Relaxed structures: NbVMo2

In NbVMo2, every Mo atom was replaced by Ta, W or Re. Each began in the structure of NbVMo2, and the atoms and the lattice relaxed within its symmetry.

NbVMo2 (Fm-3m), relaxed in rev-vdW-DF2 (VASP):
{"group": "Fm-3m", "cell": {"a": 6.282}, "sites": [["Mo", "8c", 0.25, 0.25, 0.25], ["Nb", "4a", 0, 0, 0], ["V", "4b", 0, 0, 0.5]]}

NbVMo2 (Fm-3m), relaxed in OFR2 (VASP):
{"group": "Fm-3m", "cell": {"a": 6.256}, "sites": [["Mo", "8c", 0.25, 0.25, 0.25], ["Nb", "4a", 0, 0, 0], ["V", "4b", 0, 0, 0.5]]}

NbVTa2 (Fm-3m), relaxed in PBEsol (our DFT code):
{"group": "Fm-3m", "cell": {"a": 6.415}, "sites": [["Nb", "4a", 0, 0, 0], ["Ta", "8c", 0.25, 0.25, 0.25], ["V", "4b", 0, 0, 0.5]]}

NbVTa2 (Fm-3m), relaxed in rev-vdW-DF2 (VASP):
{"group": "Fm-3m", "cell": {"a": 6.459}, "sites": [["Nb", "4a", 0, 0, 0], ["Ta", "8c", 0.25, 0.25, 0.25], ["V", "4b", 0, 0, 0.5]]}

NbVTa2 (Fm-3m), relaxed in OFR2 (VASP):
{"group": "Fm-3m", "cell": {"a": 6.433}, "sites": [["Nb", "4a", 0, 0, 0], ["Ta", "8c", 0.25, 0.25, 0.25], ["V", "4b", 0, 0, 0.5]]}

NbVTa2 (Fm-3m), relaxed in r2SCAN+SOC (our DFT code):
{"group": "Fm-3m", "cell": {"a": 6.463}, "sites": [["Nb", "4a", 0, 0, 0], ["Ta", "8c", 0.25, 0.25, 0.25], ["V", "4b", 0, 0, 0.5]]}

NbVTa2 (Fm-3m), relaxed in HSE06 (our DFT code):
{"group": "Fm-3m", "cell": {"a": 6.454}, "sites": [["Nb", "4a", 0, 0, 0], ["Ta", "8c", 0.25, 0.25, 0.25], ["V", "4b", 0, 0, 0.5]]}

NbVW2 (Fm-3m), relaxed in rev-vdW-DF2 (VASP):
{"group": "Fm-3m", "cell": {"a": 6.298}, "sites": [["Nb", "4a", 0, 0, 0], ["V", "4b", 0, 0, 0.5], ["W", "8c", 0.25, 0.25, 0.25]]}

NbVW2 (Fm-3m), relaxed in OFR2 (VASP):
{"group": "Fm-3m", "cell": {"a": 6.276}, "sites": [["Nb", "4a", 0, 0, 0], ["V", "4b", 0, 0, 0.5], ["W", "8c", 0.25, 0.25, 0.25]]}

NbVW2 (Fm-3m), relaxed in r2SCAN+SOC (our DFT code):
{"group": "Fm-3m", "cell": {"a": 6.299}, "sites": [["Nb", "4a", 0, 0, 0], ["V", "4b", 0, 0, 0.5], ["W", "8c", 0.25, 0.25, 0.25]]}

NbVRe2 (Fm-3m), relaxed in PBEsol (our DFT code):
{"group": "Fm-3m", "cell": {"a": 6.185}, "sites": [["Nb", "4a", 0, 0, 0], ["Re", "8c", 0.25, 0.25, 0.25], ["V", "4b", 0, 0, 0.5]]}

NbVRe2 (Fm-3m), relaxed in rev-vdW-DF2 (VASP):
{"group": "Fm-3m", "cell": {"a": 6.23}, "sites": [["Nb", "4a", 0, 0, 0], ["Re", "8c", 0.25, 0.25, 0.25], ["V", "4b", 0, 0, 0.5]]}

NbVRe2 (Fm-3m), relaxed in OFR2 (VASP):
{"group": "Fm-3m", "cell": {"a": 6.195}, "sites": [["Nb", "4a", 0, 0, 0], ["Re", "8c", 0.25, 0.25, 0.25], ["V", "4b", 0, 0, 0.5]]}

NbVRe2 (Fm-3m), relaxed in r2SCAN+SOC (our DFT code):
{"group": "Fm-3m", "cell": {"a": 6.223}, "sites": [["Nb", "4a", 0, 0, 0], ["Re", "8c", 0.25, 0.25, 0.25], ["V", "4b", 0, 0, 0.5]]}

NbVRe2 (Fm-3m), relaxed in HSE06 (our DFT code):
{"group": "Fm-3m", "cell": {"a": 6.197}, "sites": [["Nb", "4a", 0, 0, 0], ["Re", "8c", 0.25, 0.25, 0.25], ["V", "4b", 0, 0, 0.5]]}

NbVTa2 (Fm-3m), held on the lattice of NbVMo2, relaxed in r2SCAN (our DFT code):
{"group": "Fm-3m", "cell": {"a": 6.282}, "sites": [["Nb", "4a", 0, 0, 0], ["Ta", "8c", 0.25, 0.25, 0.25], ["V", "4b", 0, 0, 0.5]]}

NbVTa2 (Fm-3m), held on the lattice of NbVMo2, relaxed in PBEsol (our DFT code):
{"group": "Fm-3m", "cell": {"a": 6.238}, "sites": [["Nb", "4a", 0, 0, 0], ["Ta", "8c", 0.25, 0.25, 0.25], ["V", "4b", 0, 0, 0.5]]}

NbVTa2 (Fm-3m), held on the lattice of NbVMo2, relaxed in rev-vdW-DF2 (VASP):
{"group": "Fm-3m", "cell": {"a": 6.282}, "sites": [["Nb", "4a", 0, 0, 0], ["Ta", "8c", 0.25, 0.25, 0.25], ["V", "4b", 0, 0, 0.5]]}

NbVTa2 (Fm-3m), held on the lattice of NbVMo2, relaxed in OFR2 (VASP):
{"group": "Fm-3m", "cell": {"a": 6.256}, "sites": [["Nb", "4a", 0, 0, 0], ["Ta", "8c", 0.25, 0.25, 0.25], ["V", "4b", 0, 0, 0.5]]}

NbVTa2 (Fm-3m), held on the lattice of NbVMo2, relaxed in r2SCAN+SOC (our DFT code):
{"group": "Fm-3m", "cell": {"a": 6.283}, "sites": [["Nb", "4a", 0, 0, 0], ["Ta", "8c", 0.25, 0.25, 0.25], ["V", "4b", 0, 0, 0.5]]}

NbVTa2 (Fm-3m), held on the lattice of NbVMo2, relaxed in HSE06 (our DFT code):
{"group": "Fm-3m", "cell": {"a": 6.249}, "sites": [["Nb", "4a", 0, 0, 0], ["Ta", "8c", 0.25, 0.25, 0.25], ["V", "4b", 0, 0, 0.5]]}
